Relaxed structures: GeSc2Te4

In GeSc2Te4, a fraction x of the Sc atoms was replaced by Ga. Every composition used one cell of 7 atoms with 2 of these sites, and the atoms and the lattice relaxed.

GeSc2Te4 (I-4), relaxed in PBEsol (GPAW):
{"group": "I-4", "cell": {"a": 6.262, "c": 12.462}, "sites": [["Ge", "2b", 0, 0, 0.5], ["Sc", "2a", 0, 0, 0], ["Sc", "2d", 0, 0.5, 0.75], ["Te", "8g", 0.228, 0.2674, 0.1359]]}

GeSc2Te4 (I-4), relaxed in MS1 (VASP):
{"group": "I-4", "cell": {"a": 6.417, "c": 12.992}, "sites": [["Ge", "2b", 0, 0, 0.5], ["Sc", "2a", 0, 0, 0], ["Sc", "2d", 0, 0.5, 0.75], ["Te", "8g", 0.2381, 0.2578, 0.1308]]}

GeSc2Te4 (I-4), relaxed in B3PW91 (VASP):
{"group": "I-4", "cell": {"a": 6.46, "c": 12.824}, "sites": [["Ge", "2b", 0, 0, 0.5], ["Sc", "2a", 0, 0, 0], ["Sc", "2d", 0, 0.5, 0.75], ["Te", "8g", 0.2371, 0.2521, 0.1316]]}

GeSc2Te4 (I-4), relaxed in vdW-DF-cx (SIESTA):
{"group": "I-4", "cell": {"a": 6.335, "c": 12.568}, "sites": [["Ge", "2b", 0, 0, 0.5], ["Sc", "2a", 0, 0, 0], ["Sc", "2d", 0, 0.5, 0.75], ["Te", "8g", 0.2248, 0.2639, 0.1375]]}

GeScGaTe4 (I-4), unstable to distortion according to a learned potential, relaxed in r2SCAN (VASP):
{"group": "I-4", "cell": {"a": 6.32, "c": 12.388}, "sites": [["Ga", "2a", 0, 0, 0], ["Ge", "2b", 0, 0, 0.5], ["Sc", "2d", 0, 0.5, 0.75], ["Te", "8g", 0.2159, 0.2505, 0.1311]]}

GeScGaTe4 (I-4), unstable to distortion according to a learned potential, relaxed in MS1 (VASP):
{"group": "I-4", "cell": {"a": 6.352, "c": 12.47}, "sites": [["Ga", "2a", 0, 0, 0], ["Ge", "2b", 0, 0, 0.5], ["Sc", "2d", 0, 0.5, 0.75], ["Te", "8g", 0.2177, 0.2502, 0.1292]]}

GeScGaTe4 (I-4), unstable to distortion according to a learned potential, relaxed in B3PW91 (VASP):
{"group": "I-4", "cell": {"a": 6.382, "c": 12.363}, "sites": [["Ga", "2a", 0, 0, 0], ["Ge", "2b", 0, 0, 0.5], ["Sc", "2d", 0, 0.5, 0.75], ["Te", "8g", 0.218, 0.2469, 0.131]]}

GeScGaTe4 (I-4), unstable to distortion according to a learned potential, relaxed in HSE06 (VASP):
{"group": "I-4", "cell": {"a": 6.357, "c": 12.318}, "sites": [["Ga", "2a", 0, 0, 0], ["Ge", "2b", 0, 0, 0.5], ["Sc", "2d", 0, 0.5, 0.75], ["Te", "8g", 0.217, 0.2483, 0.1311]]}

GeScGaTe4 (I-4), unstable to distortion according to a learned potential, relaxed in vdW-DF-cx (SIESTA):
{"group": "I-4", "cell": {"a": 6.328, "c": 12.02}, "sites": [["Ga", "2a", 0, 0, 0], ["Ge", "2b", 0, 0, 0.5], ["Sc", "2d", 0, 0.5, 0.75], ["Te", "8g", 0.2095, 0.2588, 0.1379]]}

GeGa2Te4 (I-4), unstable to distortion according to a learned potential, relaxed in MS1 (VASP):
{"group": "I-4", "cell": {"a": 6.463, "c": 11.42}, "sites": [["Ga", "2a", 0, 0, 0], ["Ga", "2d", 0, 0.5, 0.75], ["Ge", "2b", 0, 0, 0.5], ["Te", "8g", 0.2294, 0.2344, 0.138]]}

GeGa2Te4 (I-4), unstable to distortion according to a learned potential, relaxed in B3PW91 (VASP):
{"group": "I-4", "cell": {"a": 6.482, "c": 11.481}, "sites": [["Ga", "2a", 0, 0, 0], ["Ga", "2d", 0, 0.5, 0.75], ["Ge", "2b", 0, 0, 0.5], ["Te", "8g", 0.2289, 0.2328, 0.1384]]}

GeGa2Te4 (I-4), unstable to distortion according to a learned potential, relaxed in HSE06 (VASP):
{"group": "I-4", "cell": {"a": 6.465, "c": 11.427}, "sites": [["Ga", "2a", 0, 0, 0], ["Ga", "2d", 0, 0.5, 0.75], ["Ge", "2b", 0, 0, 0.5], ["Te", "8g", 0.2286, 0.2332, 0.1386]]}
